Relaxed structures: U4Si2Ge2O15N

A second N atom was put on O sites at different distances from the first, in N-doped U2SiGeO8. All runs used one cell of 24 atoms, in which the atoms and the lattice relaxed.

U4Si2Ge2O15N (P1), spin-polarized, relaxed in PBEsol:
24
Lattice="-2.5181 -2.5091 5.4825 2.497 2.4968 5.4675 -5.0159 5.0068 0.004" pbc="T T T"
O -1.331 1.725 1.857
O -3.696 3.279 1.862
Ge -5.021 2.497 2.751
U -2.526 5.011 2.758
O -4.254 1.164 3.636
O 0.741 1.167 3.633
O -5.826 3.806 3.633
O -0.809 3.818 3.633
O -1.781 1.295 4.609
O -3.3 3.696 4.614
Si -2.518 -2.509 5.481
U -5.018 -0.006 5.487
U -0.045 0.02 5.517
Si -2.527 2.499 5.482
O -3.732 1.732 6.344
O 1.301 1.737 6.335
O -6.317 3.231 6.343
O -1.315 3.287 6.318
N -1.102 0.798 7.305
O -3.797 4.172 7.304
Ge -2.478 0.027 8.175
U -0.025 2.48 8.183
O -0.78 1.206 10.114
O -4.287 3.79 10.086

U2SiGeO7N (P1), close pair, spin-polarized, relaxed in PBEsol:
24
Lattice="-2.5129 -2.4922 5.458 2.4989 2.5072 5.4585 -5.0036 4.9913 0.0131" pbc="T T T"
O -1.318 1.716 1.86
O -3.684 3.317 1.881
U -2.507 5.012 2.753
O -4.252 1.175 3.65
O 0.745 1.173 3.629
O -5.842 3.803 3.618
O -0.808 3.83 3.608
O -1.782 1.29 4.593
O -3.298 3.706 4.607
U -0.047 0.034 5.477
Si -2.49 2.518 5.493
U -0.021 4.969 5.495
Si -2.509 7.493 5.466
O -3.726 1.732 6.328
O 1.333 1.711 6.337
O -6.302 3.243 6.315
N -1.197 3.322 6.335
N -1.088 0.796 7.282
O -3.784 4.172 7.284
U -0.055 2.512 8.109
Ge -2.473 0.047 8.151
Ge -2.512 5.004 8.198
O -0.807 1.211 10.089
O -4.275 3.794 10.057

U2SiGeO7N (C2), middle pair, spin-polarized, relaxed in PBEsol:
{"group": "C2", "cell": {"a": 7.066, "b": 10.914, "c": 7.084, "beta": 90.06}, "sites": [["Ge", "2a", 0, 0.9984, 0], ["Ge", "2b", 0, 0.5068, 0.5], ["N", "4c", 0.223, 0.5812, 0.4395], ["O", "4c", 0.0514, 0.1729, 0.2899], ["O", "4c", 0.052, 0.9187, 0.2116], ["O", "4c", 0.0531, 0.6711, 0.7972], ["O", "4c", 0.0553, 0.417, 0.711], ["O", "4c", 0.2029, 0.8268, 0.5536], ["O", "4c", 0.2078, 0.3296, 0.0529], ["O", "4c", 0.2099, 0.0825, 0.9553], ["Si", "4c", 0.2491, 0.7501, 0.7507], ["U", "2a", 0, 0.4963, 0], ["U", "2b", 0, 0.006, 0.5], ["U", "4c", 0.2484, 0.7462, 0.2562]]}

U2SiGeO7N (P1), far pair, spin-polarized, relaxed in PBEsol:
24
Lattice="-2.5209 -2.5026 5.467 2.475 2.4905 5.441 -5.0092 5.0067 0.0153" pbc="T T T"
O -1.361 1.73 1.855
O -3.688 3.312 1.886
Ge -5.002 2.503 2.775
U -2.518 5.048 2.81
O -4.205 1.159 3.618
O 0.704 1.159 3.607
O -5.834 3.807 3.642
O -0.827 3.81 3.619
O -1.776 1.286 4.61
O -3.342 3.653 4.583
U -0.042 0.018 5.505
Si -2.545 2.491 5.47
O -3.741 1.727 6.339
O 1.264 1.756 6.31
O -6.316 3.266 6.335
O -1.337 3.295 6.293
N -1.11 0.803 7.288
O -3.779 4.181 7.255
Ge -2.503 0.035 8.135
U -0.032 2.477 8.153
N -4.277 3.691 10.023
O -0.815 1.218 10.08
U -2.588 2.518 10.9
Si -5.037 4.98 10.895

U2SiGeO8 (C2), spin-polarized, relaxed in PBEsol:
{"group": "C2", "cell": {"a": 7.098, "b": 11.008, "c": 7.099, "beta": 90.0}, "sites": [["Ge", "2a", 0, 0, 0], ["Ge", "2b", 0, 0.5, 0.5], ["O", "4c", 0.0545, 0.8282, 0.7055], ["O", "4c", 0.0545, 0.3282, 0.2056], ["O", "4c", 0.0551, 0.0806, 0.7905], ["O", "4c", 0.0551, 0.5806, 0.2905], ["O", "4c", 0.2055, 0.6718, 0.9454], ["O", "4c", 0.2056, 0.1718, 0.4455], ["O", "4c", 0.2094, 0.4194, 0.5551], ["O", "4c", 0.2095, 0.9194, 0.0551], ["Si", "4c", 0.25, 0.75, 0.75], ["U", "2a", 0, 0.5, 0], ["U", "2b", 0, 0.9999, 0.5], ["U", "4c", 0.2499, 0.25, 0.75]]}
